Tetragonal ScZrRuCu from first principles

This crystal was built from ScZrRuRh (P4mm) by replacing Rh by Cu.

We optimised the atoms and lattice with plane-wave r2SCAN in our DFT code, keeping the symmetry. For comparison we relaxed it with PBEsol (our DFT code).

Computing times, on virtual CPUs of a shared AMD EPYC server
Method | k-points | One run
r2SCAN (our DFT code) | 11×11×6 | 44 s on 1 CPU
PBEsol (our DFT code) | 11×11×6 | 21 s on 1 CPU
r2SCAN+rVV10 (our DFT code) | 11×11×6 | 31 s on 1 CPU
HSE06 (our DFT code) | 9×9×5 | 69 s on 2 CPUs
HSE12 (our DFT code) | 9×9×5 | 89 s on 2 CPUs
RPA@r2SCAN (VASP) | n/a | not given
One run is the wall time to compute the 4-atom cell from scratch, at fixed geometry with those k-points, plus any analysis of its bands, orbitals and charges, which differs between methods. The RPA's time for a cell covers about twenty starts of its program, on the primitive cell and several k-meshes, which count as one run.

The plasma energy is the unscreened one, from the bands' slopes on the Fermi surface, which was sampled on a fine grid of its own, and not on the k-mesh. It is not the plasmon's energy, which is shifted by transitions between bands. Among metals that have been measured, Drude fits to optical data mostly come within 10% of such values for simple and noble metals. They are up to about 40% lower for transition metals and their compounds, and lower still for strongly correlated ones. The mean over directions is a root mean square. The resistivity is only the part that phonons cause in a perfect, ordered crystal, by the Boltzmann equation with harmonic phonons and no thermal expansion. In tests, half of 74 compounds measured 1.1 to 2 times r2SCAN's value, or 1.2 to 2.1 times PBEsol's, in part from their defects. A quarter measured more, carbides often several times as much, and a few about a third less than was computed. The mean over directions is the inverse of the mean conductivity, and is near a polycrystal's value.

data_ScZrRuCu
_symmetry_space_group_name_H-M 'P4mm'
_symmetry_Int_Tables_number 99
_cell_length_a 3.248
_cell_length_b 3.248
_cell_length_c 6.487
_cell_angle_alpha 90
_cell_angle_beta 90
_cell_angle_gamma 90
loop_
_atom_site_label
_atom_site_fract_x
_atom_site_fract_y
_atom_site_fract_z
Sc1 0 0 0.0001
Zr1 0 0 0.4909
Ru1 0.5 0.5 0.2548
Cu1 0.5 0.5 0.7488

At 0 K, r2SCAN finds no imaginary vibration in a supercell of 128 atoms. The RPA's numerical error is about 5 meV per atom in a crystal with a clear gap and 15 in one without, or at times three times that, so it doesn't resolve smaller differences. In RPA@r2SCAN (VASP), at the r2SCAN geometry, this crystal's formation energy from the elements is −0.427 eV/atom.

Formation energy (eV/atom): r2SCAN gives −0.462, PBEsol gives −0.411
Volume per atom (Å³): r2SCAN gives 17.11, PBEsol gives 16.64
Resistivity from phonons at 300 K (mean over directions), in μΩ cm: r2SCAN gives 28.8, PBEsol gives 26.8
Drude plasma energy (mean over directions), in eV: r2SCAN gives 4.83, PBEsol gives 4.90

It has no band gap in r2SCAN. It has none in HSE06 or HSE12 either.